Crystal record: CuBe2As2 (P-3m1)

CuBe2As2 was modelled from MgBe2P2 (P-3m1) by replacing P by As, then replacing Mg by Cu.

How was it computed?
We optimised the atoms and lattice with plane-wave LDA in VASP, keeping the symmetry. For comparison we relaxed it with the machine-learned potential MACE-MPA-0.

Computing times, on virtual CPUs of a shared server
Method | k-points | One run
LDA (VASP) | 11×11×6 | not given
r2SCAN (GPAW) | 11×11×6 | 2.5 min on 2 CPUs
MACE-MPA-0 | n/a | under 1 s on 1 CPU
One run is the wall time to compute the 5-atom cell from scratch, at fixed geometry with those k-points, plus any analysis of its bands, orbitals and charges, which differs between methods.

The density of states is a broadened average over interpolated bands, and can be 20% or more from the value at the Fermi level itself.

What does the calculation predict?
Property | Method and value
Formation energy (eV/atom) | LDA gives 0.056, MACE-MPA-0 gives 0.059
Volume per atom (Å³) | LDA gives 13.75, MACE-MPA-0 gives 14.90
Bulk modulus (GPa) | LDA gives 102, MACE-MPA-0 gives 80
Density of states at E_F (states/eV per atom) | LDA gives 0.28
Shear modulus (GPa) | LDA gives 39, MACE-MPA-0 gives 16
Debye temperature from elasticity (K) | LDA gives 367, MACE-MPA-0 gives 244
Highest phonon at Γ (cm⁻¹) | LDA gives 465, MACE-MPA-0 gives 411

It has no band gap in LDA, and the states at the Fermi level are mainly As p and Cu d.

What is known of its stability?
At 0 K, LDA finds no imaginary vibration at the zone centre. In LDA it is unstable against its elements.

Where are the atoms?
The crystal is trigonal (P-3m1). Its primitive cell in extended XYZ format, in Å:
5
Lattice="1.7937 3.1068 0 1.7937 -3.1068 0 0 0 -6.1671" pbc="T T T"
Be 1.794 1.036 -2.491
Be 1.794 -1.036 -3.676
Cu 0 0 0
As 1.794 1.036 -4.698
As 1.794 -1.036 -1.469